Computed properties of TiPtSi2 (P4/mmm)

TiPtSi2 was derived from TiNiSi2 (Pmc21; itself made from TiSi by substitution) by replacing Ni by Pt.

How was it computed?
The geometry is from PBE (VASP, 450 eV cutoff) under symmetry constraints. Single-point runs followed with r2SCAN (Quantum ESPRESSO). Values from the machine-learned potential MACE-MPA-0 and BLYP (Quantum ESPRESSO) follow a separate relaxation.

Computing times, on virtual CPUs of a shared server
Method | k-points | One run
PBE (VASP) | 11×11×11 | not given
BLYP (Quantum ESPRESSO) | 11×11×11 | 2 min on 2 CPUs
r2SCAN (Quantum ESPRESSO) | 11×11×11 | 2.4 min on 4 CPUs
MACE-MPA-0 | n/a | under 1 s on 1 CPU
One run is the wall time to compute the 4-atom cell from scratch, at fixed geometry with those k-points, plus any analysis of its bands, orbitals and charges, which differs between methods.

A machine-learned potential finds that this structure, once disturbed, distorts and gains at least 13 meV per atom. The density of states is a broadened average over interpolated bands, and can be 20% or more from the value at the Fermi level itself. The Fermi velocity is from interpolated bands, which at times puts it 10 to 20% too low.

What does the calculation predict?
Property | PBE | MACE-MPA-0 | r2SCAN | BLYP
Formation energy (eV/atom) | −0.567 | −0.598 | n/a | n/a
Volume per atom (Å³) | 14.34 | 13.83 | n/a | 15.21
Density of states at E_F (states/eV per atom) | 0.59 | n/a | 0.56 | 0.63
Highest phonon at Γ (cm⁻¹) | 341 | 231 | n/a | n/a
Mean Fermi velocity (10⁵ m/s) | 4.3 | n/a | 4.8 | 4.3

It has no band gap in PBE.

What is known of its stability?
At 0 K, PBE finds it unstable against strain.

Where are the atoms?
The crystal is tetragonal (P4/mmm). Its primitive cell in POSCAR format:
TiPtSi2
1.0
4.0462 0 0
0 4.0462 0
0 0 3.504
Si Ti Pt
2 1 1
Direct
0 0.5 0
0.5 0 0
0 0 0.5
0.5 0.5 0.5